Relaxed structures: CuH3NCl

One point defect at a time was put into CuH3NCl: H vacancy; N-on-Cl antisite; Cu vacancy. The perfect cell has 48 atoms. Its lattice was held, and the atoms relaxed.

CuH3NCl (I213), relaxed in SG4 (VASP):
{"group": "I2_13", "cell": {"a": 8.302}, "sites": [["Cl", "8a", 0.2327, 0.2327, 0.2327], ["Cu", "8a", 0.1219, 0.3781, 0.6219], ["H", "24c", 0.0594, 0.4136, 0.0774], ["N", "8a", 0.0087, 0.0087, 0.0087]]}

A neutral H vacancy in CuH3NCl (I213), 48-atom cell, spin-polarized, relaxed in r2SCAN (our DFT code):
47
Lattice="-8.3634 0 0 0 -8.3634 0 0 0 8.3634" pbc="T T T"
N -4.309 -8.225 0.046
H -0.845 -8.176 0.107
N -0.013 -4.384 0.115
H -8.028 -0.888 0.431
H -3.429 -4.746 0.549
H -4.94 -7.637 0.595
H -7.878 -5.032 0.727
H -0.582 -3.781 0.712
Cu -5.216 -3.152 1.052
Cu -3.307 -1.032 1.134
Cl -1.987 -6.166 1.981
Cl -6.437 -6.481 2.075
Cl -2.017 -2.291 2.207
Cl -6.461 -1.972 2.269
Cu -3.104 -7.433 3.225
Cu -5.243 -5.161 3.194
H -0.681 -4.592 3.516
H -7.953 -3.373 3.642
H -3.496 -3.484 3.666
H -0.679 -0.913 3.814
H -4.825 -0.714 3.831
H -7.669 -0.025 3.889
N -0.119 -4.06 4.183
N -4.149 -4.024 4.238
N -0.154 -0.261 4.395
N -4.164 -0.147 4.364
H -0.767 -3.54 4.781
H -4.706 -3.355 4.769
H -3.589 -4.548 4.914
H -3.598 -0.781 4.936
H -4.716 -7.932 5
Cu -1.159 -7.211 5.029
Cu -7.34 -5.173 5.194
Cl -6.204 -1.909 6.24
Cu -0.002 -0.698 6.241
Cl -2.26 -5.949 6.325
Cl -6.094 -6.37 6.395
Cl -2.002 -2.092 6.378
Cu -7.225 -3.355 7.392
H -4.556 -4.831 7.723
H -3.465 -3.598 7.739
H -4.884 -0.378 7.744
H -3.714 -7.601 7.863
H -0.664 -4.931 7.912
N -8.309 -0.157 8.141
H -7.645 -7.758 8.267
N -4.057 -4.184 8.335

A neutral H vacancy in CuH3NCl (I213), 48-atom cell, spin-polarized, relaxed in PBEsol (our DFT code):
47
Lattice="-8.2479 0 0 0 -8.2479 0 0 0 8.2479" pbc="T T T"
N -4.261 -8.093 0.053
N -0.024 -4.304 0.096
H -0.837 -8.19 0.171
H -7.755 -0.879 0.445
H -4.909 -7.499 0.604
H -3.371 -4.7 0.554
H -7.767 -4.962 0.716
H -0.598 -3.689 0.697
Cu -5.15 -3.104 1.048
Cu -3.279 -1 1.15
Cl -6.372 -6.378 1.994
Cl -1.96 -6.03 1.952
Cl -1.991 -2.258 2.199
Cl -6.383 -1.929 2.265
Cu -5.171 -5.101 3.133
Cu -3.059 -7.297 3.194
H -0.713 -4.548 3.459
H -3.427 -3.433 3.607
H -7.835 -3.323 3.558
H -0.722 -0.912 3.733
H -4.764 -0.711 3.776
H -7.558 -0.045 3.803
N -0.129 -4.005 4.119
N -4.082 -3.992 4.185
N -0.163 -0.278 4.325
N -4.103 -0.13 4.32
H -0.769 -3.463 4.732
H -4.644 -3.326 4.74
H -3.508 -4.534 4.856
H -3.522 -0.764 4.902
H -4.673 -7.792 4.957
Cu -1.123 -7.108 4.989
Cu -7.242 -5.111 5.116
Cl -6.062 -1.886 6.133
Cu -0.001 -0.748 6.16
Cl -5.986 -6.281 6.31
Cl -2.225 -5.858 6.273
Cl -2.013 -2.091 6.252
Cu -7.116 -3.297 7.267
H -4.515 -4.767 7.592
H -3.399 -3.524 7.619
H -4.833 -0.378 7.624
H -3.653 -7.463 7.754
H -0.683 -4.855 7.765
N -8.163 -0.193 8.037
H -7.574 -7.598 8.103
N -4.002 -4.122 8.216

A neutral N-on-Cl antisite in CuH3NCl (I213), 48-atom cell, spin-polarized, relaxed in r2SCAN (our DFT code):
{"group": "R3", "cell": {"a": 11.828, "c": 14.486}, "sites": [["Cl", "3a", 0, 0, 0.2647], ["Cl", "9b", 0.154, 0.8127, 0.5785], ["Cl", "9b", 0.1549, 0.8141, 0.0792], ["Cu", "3a", 0, 0, 0.1196], ["Cu", "3a", 0, 0, 0.6322], ["Cu", "9b", 0.0794, 0.4045, 0.792], ["Cu", "9b", 0.0898, 0.418, 0.2962], ["H", "9b", 0.0074, 0.5205, 0.0737], ["H", "9b", 0.0219, 0.5213, 0.5711], ["H", "9b", 0.0922, 0.0527, 0.4724], ["H", "9b", 0.0922, 0.0508, 0.9626], ["H", "9b", 0.0963, 0.7494, 0.8086], ["H", "9b", 0.1002, 0.7346, 0.3111], ["H", "9b", 0.1028, 0.5593, 0.9829], ["H", "9b", 0.105, 0.8925, 0.8152], ["N", "3a", 0, 0, 0.4988], ["N", "3a", 0, 0, 0.7531], ["N", "3a", 0, 0, 0.989], ["N", "9b", 0.0074, 0.5136, 0.0034], ["N", "9b", 0.0246, 0.5161, 0.5007]]}

A neutral N-on-Cl antisite in CuH3NCl (I213), 48-atom cell, spin-polarized, relaxed in PBEsol (our DFT code):
{"group": "R3", "cell": {"a": 11.664, "c": 14.286}, "sites": [["Cl", "3a", 0, 0, 0.2667], ["Cl", "9b", 0.1519, 0.8102, 0.5784], ["Cl", "9b", 0.1543, 0.8124, 0.0786], ["Cu", "3a", 0, 0, 0.1205], ["Cu", "3a", 0, 0, 0.6325], ["Cu", "9b", 0.077, 0.4025, 0.7921], ["Cu", "9b", 0.091, 0.4199, 0.2966], ["H", "9b", 0.0078, 0.521, 0.0758], ["H", "9b", 0.0267, 0.5219, 0.573], ["H", "9b", 0.0948, 0.7496, 0.8086], ["H", "9b", 0.0949, 0.0521, 0.9622], ["H", "9b", 0.0949, 0.0531, 0.4711], ["H", "9b", 0.0984, 0.7311, 0.3107], ["H", "9b", 0.1031, 0.8969, 0.8133], ["H", "9b", 0.105, 0.5607, 0.9817], ["N", "3a", 0, 0, 0.4981], ["N", "3a", 0, 0, 0.7541], ["N", "3a", 0, 0, 0.9892], ["N", "9b", 0.0073, 0.5142, 0.0036], ["N", "9b", 0.0285, 0.5168, 0.5007]]}

A neutral Cu vacancy in CuH3NCl (I213), 48-atom cell, relaxed in r2SCAN (our DFT code):
{"group": "R3", "cell": {"a": 11.828, "c": 14.486}, "sites": [["Cl", "3a", 0, 0, 0.2559], ["Cl", "3a", 0, 0, 0.7622], ["Cl", "9b", 0.0044, 0.5198, 0.2444], ["Cl", "9b", 0.1612, 0.8132, 0.0797], ["Cu", "3a", 0, 0, 0.6175], ["Cu", "9b", 0.0833, 0.406, 0.2915], ["Cu", "9b", 0.0851, 0.413, 0.796], ["H", "9b", 0.0257, 0.5224, 0.0707], ["H", "9b", 0.091, 0.0547, 0.9751], ["H", "9b", 0.0921, 0.0496, 0.4606], ["H", "9b", 0.0954, 0.7472, 0.3103], ["H", "9b", 0.0981, 0.5665, 0.4857], ["H", "9b", 0.1036, 0.891, 0.3118], ["H", "9b", 0.1086, 0.73, 0.8119], ["H", "9b", 0.1497, 0.8153, 0.9082], ["N", "3a", 0, 0, 0.0018], ["N", "3a", 0, 0, 0.4875], ["N", "9b", 0.0023, 0.5128, 0.5045], ["N", "9b", 0.0249, 0.5174, 0.0004]]}

A neutral Cu vacancy in CuH3NCl (I213), 48-atom cell, relaxed in PBEsol (our DFT code):
{"group": "R3", "cell": {"a": 11.664, "c": 14.286}, "sites": [["Cl", "3a", 0, 0, 0.2604], ["Cl", "3a", 0, 0, 0.7659], ["Cl", "9b", 0.0026, 0.5212, 0.2435], ["Cl", "9b", 0.1597, 0.8103, 0.0784], ["Cu", "3a", 0, 0, 0.6199], ["Cu", "9b", 0.0796, 0.4086, 0.7947], ["Cu", "9b", 0.0829, 0.4074, 0.2917], ["H", "9b", 0.0242, 0.5227, 0.0723], ["H", "9b", 0.0939, 0.0542, 0.9751], ["H", "9b", 0.0947, 0.0514, 0.4614], ["H", "9b", 0.0951, 0.7444, 0.3085], ["H", "9b", 0.0989, 0.8689, 0.8188], ["H", "9b", 0.1026, 0.8923, 0.3111], ["H", "9b", 0.1085, 0.7307, 0.8105], ["H", "9b", 0.1512, 0.8178, 0.9098], ["N", "3a", 0, 0, 0.0018], ["N", "3a", 0, 0, 0.489], ["N", "9b", 0.0047, 0.5122, 0.5042], ["N", "9b", 0.0242, 0.5172, 0]]}

A neutral Cu vacancy in CuH3NCl (I213), 48-atom cell, relaxed in SG4 (VASP):
{"group": "R3", "cell": {"a": 11.74, "c": 14.379}, "sites": [["Cl", "3a", 0, 0, 0.2606], ["Cl", "3a", 0, 0, 0.7644], ["Cl", "9b", 0.0049, 0.5208, 0.2439], ["Cl", "9b", 0.1623, 0.8122, 0.079], ["Cu", "3a", 0, 0, 0.6192], ["Cu", "9b", 0.0791, 0.4071, 0.7948], ["Cu", "9b", 0.0835, 0.4064, 0.2916], ["H", "9b", 0.001, 0.5153, 0.5757], ["H", "9b", 0.0265, 0.5228, 0.0714], ["H", "9b", 0.0932, 0.0527, 0.9754], ["H", "9b", 0.0938, 0.0499, 0.4617], ["H", "9b", 0.0948, 0.7461, 0.3093], ["H", "9b", 0.099, 0.8685, 0.8186], ["H", "9b", 0.1027, 0.8928, 0.3108], ["H", "9b", 0.1092, 0.732, 0.8111], ["N", "3a", 0, 0, 0.0013], ["N", "3a", 0, 0, 0.4888], ["N", "9b", 0.0055, 0.5127, 0.5042], ["N", "9b", 0.0259, 0.5181, 0]]}
